Relaxed structures: PdZn5

Films of PdZn5 with (010) faces were cut to different thicknesses. Each has the bulk's composition, and bare surfaces. Indices refer to the conventional cell of the ordered crystal (Amm2). On the hexagonal axes of the simpler crystal in which Zn and Pd aren't told apart, (010) is of the type {11-20}. The in-plane lattice was held at the bulk's, and all atoms relaxed.

The (010) surface of PdZn5 (Amm2), 4.2 Å film, relaxed in r2SCAN:
18
Lattice="14.1978 0 0 0 4.2722 0 0 0 15.8148" pbc="T T F"
Pd 7.32 0 6.534
Zn 8.691 2.136 6.5
Zn 2.574 0 6.579
Zn 12.052 0 6.629
Zn 4.066 2.136 6.588
Zn 13.468 2.136 6.634
Pd 0.264 0 7.907
Zn 5.032 0 7.907
Zn 9.566 0 7.907
Zn 1.664 2.136 7.907
Zn 6.418 2.136 7.907
Zn 11.01 2.136 7.907
Zn 2.574 0 9.236
Zn 12.052 0 9.186
Zn 4.066 2.136 9.227
Zn 13.468 2.136 9.181
Pd 7.32 0 9.28
Zn 8.691 2.136 9.315

The (010) surface of PdZn5 (Amm2), 4.2 Å film, relaxed in PBEsol:
18
Lattice="14.1206 0 0 0 4.2564 0 0 0 15.8148" pbc="T T F"
Pd 7.274 0 6.545
Zn 8.653 2.128 6.483
Zn 2.547 0 6.579
Zn 11.972 0 6.626
Zn 4.053 2.128 6.59
Zn 13.404 2.128 6.634
Pd 0.25 0 7.907
Zn 5.001 0 7.907
Zn 9.507 0 7.907
Zn 1.661 2.128 7.907
Zn 6.403 2.128 7.907
Zn 10.958 2.128 7.907
Zn 2.547 0 9.236
Zn 11.972 0 9.189
Zn 4.053 2.128 9.225
Zn 13.404 2.128 9.18
Pd 7.274 0 9.27
Zn 8.653 2.128 9.331

The (010) surface of PdZn5 (Amm2), 5.6 Å film, relaxed in r2SCAN:
24
Lattice="14.1978 0 0 0 4.2722 0 0 0 17.2222" pbc="T T F"
Zn 8.722 2.136 5.51
Pd 7.357 0 5.564
Zn 6.511 2.136 6.772
Zn 9.522 0 6.855
Zn 10.933 2.136 6.916
Zn 5.159 0 6.986
Zn 3.905 2.136 7.251
Zn 12.147 0 7.391
Zn 2.623 0 7.639
Zn 13.377 2.136 7.749
Pd 7.323 0 8.482
Zn 1.652 2.136 8.528
Pd 0.224 0 8.74
Zn 8.751 2.136 8.694
Zn 6.278 2.136 9.473
Zn 9.721 0 9.584
Zn 5.048 0 9.831
Zn 11.004 2.136 9.971
Zn 12.257 0 10.236
Zn 3.834 2.136 10.306
Zn 2.423 0 10.367
Zn 13.61 2.136 10.45
Pd 0.258 0 11.659
Zn 1.624 2.136 11.712

The (010) surface of PdZn5 (Amm2), 5.6 Å film, relaxed in PBEsol:
24
Lattice="14.1206 0 0 0 4.2564 0 0 0 17.2222" pbc="T T F"
Zn 8.682 2.128 5.496
Pd 7.312 0 5.578
Zn 9.47 0 6.845
Zn 6.494 2.128 6.795
Zn 10.87 2.128 6.937
Zn 5.123 0 6.96
Zn 3.905 2.128 7.335
Zn 12.057 0 7.455
Zn 2.606 0 7.655
Zn 13.308 2.128 7.748
Pd 7.282 0 8.467
Zn 1.637 2.128 8.568
Zn 8.697 2.128 8.654
Pd 0.222 0 8.755
Zn 6.248 2.128 9.474
Zn 9.666 0 9.567
Zn 4.997 0 9.767
Zn 10.965 2.128 9.887
Zn 12.183 0 10.262
Zn 3.81 2.128 10.285
Zn 2.41 0 10.377
Zn 13.554 2.128 10.427
Pd 0.251 0 11.644
Zn 1.622 2.128 11.726

The (010) surface of PdZn5 (Amm2), 7.0 Å film, relaxed in r2SCAN:
30
Lattice="14.1978 0 0 0 4.2722 0 0 0 18.6295" pbc="T T F"
Zn 8.319 2.136 6.233
Zn 2.844 0 6.464
Pd 6.94 0 6.49
Zn 4.212 2.136 6.622
Zn 1.599 2.136 6.676
Zn 11.923 0 6.976
Zn 13.241 2.136 7.23
Zn 10.689 2.136 7.317
Zn 9.317 0 7.532
Pd 0.465 0 7.651
Zn 4.899 0 8.002
Zn 6.45 2.136 7.968
Zn 2.501 0 9.315
Pd 7.339 0 9.315
Zn 12.795 0 9.315
Zn 0.963 2.136 9.315
Zn 3.912 2.136 9.315
Zn 8.923 2.136 9.315
Zn 4.899 0 10.628
Zn 6.45 2.136 10.661
Pd 0.465 0 10.979
Zn 9.317 0 11.097
Zn 10.689 2.136 11.312
Zn 13.241 2.136 11.399
Zn 11.923 0 11.653
Zn 1.599 2.136 11.954
Zn 4.212 2.136 12.008
Pd 6.94 0 12.14
Zn 2.844 0 12.165
Zn 8.319 2.136 12.397

The (010) surface of PdZn5 (Amm2), 7.0 Å film, relaxed in PBEsol:
30
Lattice="14.1206 0 0 0 4.2564 0 0 0 18.6295" pbc="T T F"
Zn 8.323 2.128 6.254
Zn 2.815 0 6.504
Pd 6.926 0 6.504
Zn 4.197 2.128 6.622
Zn 1.595 2.128 6.732
Zn 11.847 0 6.959
Zn 13.174 2.128 7.285
Zn 10.663 2.128 7.545
Zn 9.266 0 7.568
Pd 0.446 0 7.725
Zn 4.882 0 8.001
Zn 6.426 2.128 7.957
Zn 2.513 0 9.315
Pd 7.262 0 9.315
Zn 12.593 0 9.315
Zn 0.956 2.128 9.315
Zn 3.909 2.128 9.315
Zn 8.801 2.128 9.315
Zn 4.882 0 10.629
Zn 6.426 2.128 10.672
Pd 0.446 0 10.905
Zn 9.266 0 11.062
Zn 10.663 2.128 11.085
Zn 13.174 2.128 11.345
Zn 11.847 0 11.67
Zn 1.595 2.128 11.897
Zn 4.197 2.128 12.007
Zn 2.815 0 12.126
Pd 6.926 0 12.126
Zn 8.323 2.128 12.375

The (010) surface of PdZn5 (Amm2), 8.4 Å film, relaxed in r2SCAN:
36
Lattice="14.1978 0 0 0 4.2722 0 0 0 20.0369" pbc="T T F"
Zn 7.551 2.136 6.283
Zn 4.692 2.136 6.375
Zn 11.736 0 6.47
Zn 1.93 2.136 6.647
Zn 3.339 0 6.751
Pd 6.148 0 6.778
Zn 10.511 2.136 6.819
Zn 13.165 2.136 6.908
Zn 8.91 0 7.004
Pd 0.698 0 7.394
Zn 6.207 2.136 8.576
Zn 12.816 0 8.797
Zn 8.95 2.136 8.802
Zn 4.798 0 8.918
Zn 0.487 2.136 9.042
Pd 7.483 0 9.328
Zn 2.438 0 9.362
Zn 11.34 2.136 9.621
Zn 4.241 2.136 10.416
Pd 0.384 0 10.709
Zn 9.537 0 10.675
Zn 7.586 2.136 10.995
Zn 11.897 0 11.119
Zn 5.717 0 11.24
Zn 1.851 2.136 11.235
Zn 13.306 2.136 11.461
Pd 7.796 0 12.643
Zn 1.811 0 13.033
Zn 6.066 2.136 13.129
Zn 3.412 2.136 13.218
Zn 10.438 0 13.285
Pd 13.247 0 13.259
Zn 9.028 2.136 13.39
Zn 4.637 0 13.567
Zn 11.79 2.136 13.662
Zn 0.452 2.136 13.754

The (010) surface of PdZn5 (Amm2), 8.4 Å film, relaxed in PBEsol:
36
Lattice="14.1206 0 0 0 4.2564 0 0 0 20.0369" pbc="T T F"
Zn 7.519 2.128 6.284
Zn 4.66 2.128 6.404
Zn 11.699 0 6.47
Zn 1.922 2.128 6.697
Zn 3.316 0 6.771
Pd 6.125 0 6.792
Zn 10.473 2.128 6.85
Zn 13.124 2.128 6.892
Zn 8.867 0 7.045
Pd 0.672 0 7.416
Zn 6.178 2.128 8.568
Zn 12.713 0 8.806
Zn 8.892 2.128 8.805
Zn 4.773 0 8.912
Zn 0.47 2.128 9.051
Pd 7.431 0 9.338
Zn 2.424 0 9.365
Zn 11.27 2.128 9.635
Zn 4.209 2.128 10.402
Pd 0.37 0 10.699
Zn 9.484 0 10.672
Zn 7.531 2.128 10.985
Zn 11.833 0 11.125
Zn 5.652 0 11.231
Zn 1.831 2.128 11.232
Zn 13.238 2.128 11.469
Pd 7.732 0 12.621
Zn 1.807 0 12.992
Zn 6.064 2.128 13.145
Pd 13.185 0 13.245
Zn 3.412 2.128 13.187
Zn 10.376 0 13.266
Zn 8.983 2.128 13.34
Zn 4.639 0 13.567
Zn 11.72 2.128 13.633
Zn 0.459 2.128 13.753
